Computed properties of La4Ir3Zn (Pmm2)

La4Ir3Zn was modelled from La4Pt3Zn (Pmm2) by replacing Pt by Ir.

How was it computed?
PBEsol: plane-wave DFT (VASP), gave the structure
PET-OMat-S: machine-learned potential, relaxed for itself
r2SCAN: meta-GGA DFT (VASP), relaxed for itself

Computing times, on virtual CPUs of a shared Intel Xeon server
Method | k-points | One run
PBEsol (VASP) | 10×9×4 | 2.5 min on 8 CPUs
r2SCAN (VASP) | 10×9×4 | 5 min on 16 CPUs
v2-sregTM (VASP) | 10×9×4 | 6.3 min on 8 CPUs
PET-OMat-S | n/a | under 1 s on 1 CPU
One run is the wall time to compute the 8-atom cell from scratch, at fixed geometry with those k-points, plus any analysis of its bands, orbitals and charges, which differs between methods.

The density of states is a broadened average over interpolated bands, and can be 20% or more from the value at the Fermi level itself.

What does the calculation predict?
Method | Formation energy (eV/atom) | Volume per atom (Å³) | Bulk modulus (GPa) | Density of states at E_F (states/eV per atom)
PBEsol | −0.568 | 23.75 | n/a | 0.64
PET-OMat-S | −0.637 | 25.02 | 74 | n/a
r2SCAN | n/a | 24.74 | n/a | 0.64

It has no band gap in PBEsol. PBEsol in the program GPAW has no result, as it didn't converge within the allowed steps.

What is known of its stability?
At 0 K, PET-OMat-S finds no imaginary vibration in a supercell of 32 atoms.

Where are the atoms?
{"space_group": "Pmm2 (No. 25)", "abc_angstrom": [3.977, 4.413, 10.826], "angles": [90, 90, 90], "sites": [["Zn", "1d", 0.5, 0.5, 0.0724], ["La", "1a", 0, 0, 0.997], ["La", "1b", 0, 0.5, 0.2887], ["La", "1c", 0.5, 0, 0.5002], ["La", "1d", 0.5, 0.5, 0.7651], ["Ir", "1a", 0, 0, 0.7306], ["Ir", "1b", 0, 0.5, 0.5479], ["Ir", "1c", 0.5, 0, 0.2049]]}